Relaxed structures: PdTe5

Films of PdTe5 with (100) faces were cut to different thicknesses. Each has the bulk's composition, and bare surfaces. The in-plane lattice was held at the bulk's, and all atoms relaxed.

PdTe5 (P2/m), relaxed in r2SCAN:
{"group": "P2/m", "cell": {"a": 5.199, "b": 4.159, "c": 8.208, "beta": 90.01}, "sites": [["Pd", "1a", 0, 0, 0], ["Te", "1f", 0, 0.5, 0.5], ["Te", "2m", 0.2624, 0, 0.7145], ["Te", "2n", 0.3, 0.5, 0.1168]]}

PdTe5 (P2/m), relaxed in PBEsol:
{"group": "P2/m", "cell": {"a": 5.102, "b": 4.147, "c": 7.845, "beta": 90.48}, "sites": [["Pd", "1a", 0, 0, 0], ["Te", "1f", 0, 0.5, 0.5], ["Te", "2m", 0.2892, 0, 0.2863], ["Te", "2n", 0.2955, 0.5, 0.8711]]}

The (100) surface of PdTe5 (P2/m), 5.1 Å film, relaxed in r2SCAN:
6
Lattice="4.1596 0 0 0 8.2086 0 0 0 16.0014" pbc="T T F"
Te 0 5.823 6.544
Te 2.08 1.062 6.648
Te 2.08 4.044 8.001
Pd 0 8.149 8.001
Te 2.08 7.027 9.354
Te 0 2.265 9.457

The (100) surface of PdTe5 (P2/m), 5.1 Å film, relaxed in PBEsol:
6
Lattice="4.147 0 0 0 7.844 0 0 0 16.0014" pbc="T T F"
Te 0 5.553 6.507
Te 2.074 1 6.642
Te 2.074 3.865 8.001
Pd 0 7.787 8.001
Te 2.074 6.73 9.36
Te 0 2.177 9.494

The (100) surface of PdTe5 (P2/m), 10.2 Å film, relaxed in r2SCAN:
12
Lattice="4.1596 0 0 0 8.2086 0 0 0 21.0858" pbc="T T F"
Te 2.08 0.147 6.363
Te 0 5.735 6.509
Te 2.08 4.013 7.767
Pd 0 7.903 8.034
Te 0 2.114 9.175
Te 2.08 7.008 9.633
Te 2.08 1.021 11.453
Te 0 5.915 11.911
Pd 0 0.125 13.052
Te 2.08 4.016 13.319
Te 0 2.294 14.577
Te 2.08 7.882 14.723

The (100) surface of PdTe5 (P2/m), 10.2 Å film, relaxed in PBEsol:
12
Lattice="4.147 0 0 0 7.844 0 0 0 21.0858" pbc="T T F"
Te 2.074 0.452 6.519
Te 0 5.612 6.475
Te 2.074 3.86 7.727
Pd 0 7.682 8.1
Te 0 2.189 9.342
Te 2.074 6.668 9.578
Te 2.074 1.004 11.508
Te 0 5.483 11.744
Pd 0 7.834 12.986
Te 2.074 3.812 13.358
Te 0 2.06 14.611
Te 2.074 7.22 14.567

The (100) surface of PdTe5 (P2/m), 15.3 Å film, relaxed in r2SCAN:
18
Lattice="4.1596 0 0 0 8.2086 0 0 0 26.1702" pbc="T T F"
Te 2.08 0.101 6.262
Te 0 5.682 6.45
Te 2.08 3.942 7.738
Pd 0 7.887 7.955
Te 0 2.092 9.164
Te 2.08 7.001 9.499
Te 2.08 0.838 11.468
Te 0 5.741 11.763
Te 2.08 3.984 13.085
Pd 0 8.089 13.085
Te 0 2.228 14.407
Te 2.08 7.131 14.702
Te 2.08 0.968 16.671
Te 0 5.877 17.006
Pd 0 0.082 18.216
Te 2.08 4.027 18.432
Te 0 2.287 19.72
Te 2.08 7.868 19.909

The (100) surface of PdTe5 (P2/m), 15.3 Å film, relaxed in PBEsol:
18
Lattice="4.147 0 0 0 7.844 0 0 0 26.1702" pbc="T T F"
Te 2.074 0.361 6.439
Te 0 5.577 6.458
Te 2.074 3.805 7.735
Pd 0 7.661 8.064
Te 0 2.149 9.358
Te 2.074 6.665 9.524
Te 2.074 0.891 11.534
Te 0 5.473 11.664
Te 2.074 3.807 13.085
Pd 0 7.729 13.085
Te 0 2.142 14.507
Te 2.074 6.724 14.636
Te 2.074 0.95 16.647
Te 0 5.466 16.812
Pd 0 7.797 18.106
Te 2.074 3.81 18.435
Te 0 2.038 19.712
Te 2.074 7.254 19.732

The (100) surface of PdTe5 (P2/m), 20.3 Å film, relaxed in r2SCAN:
24
Lattice="4.1596 0 0 0 8.2086 0 0 0 31.2546" pbc="T T F"
Te 2.08 0.08 6.191
Te 0 5.677 6.397
Te 2.08 3.942 7.669
Pd 0 7.869 7.899
Te 0 2.056 9.129
Te 2.08 6.969 9.442
Te 2.08 0.865 11.374
Te 0 5.734 11.67
Te 2.08 3.93 13.039
Pd 0 8.098 12.99
Te 0 2.208 14.353
Te 2.08 7.148 14.563
Te 2.08 0.761 16.692
Te 0 5.7 16.901
Te 2.08 3.979 18.216
Pd 0 8.019 18.265
Te 0 2.175 19.585
Te 2.08 7.044 19.88
Te 2.08 0.94 21.813
Te 0 5.853 22.125
Pd 0 0.04 23.355
Te 2.08 3.967 23.586
Te 0 2.232 24.858
Te 2.08 7.829 25.063

The (100) surface of PdTe5 (P2/m), 20.3 Å film, relaxed in PBEsol:
24
Lattice="4.147 0 0 0 7.844 0 0 0 31.2546" pbc="T T F"
Te 2.074 0.366 6.435
Te 0 5.595 6.457
Te 2.074 3.815 7.717
Pd 0 7.665 8.066
Te 0 2.14 9.368
Te 2.074 6.653 9.531
Te 2.074 0.925 11.509
Te 0 5.469 11.638
Te 2.074 3.778 13.115
Pd 0 7.735 13.056
Te 0 2.103 14.545
Te 2.074 6.723 14.576
Te 2.074 0.834 16.679
Te 0 5.455 16.709
Te 2.074 3.78 18.14
Pd 0 7.667 18.198
Te 0 2.089 19.617
Te 2.074 6.632 19.746
Te 2.074 0.904 21.724
Te 0 5.417 21.887
Pd 0 7.737 23.189
Te 2.074 3.743 23.538
Te 0 1.962 24.798
Te 2.074 7.192 24.82
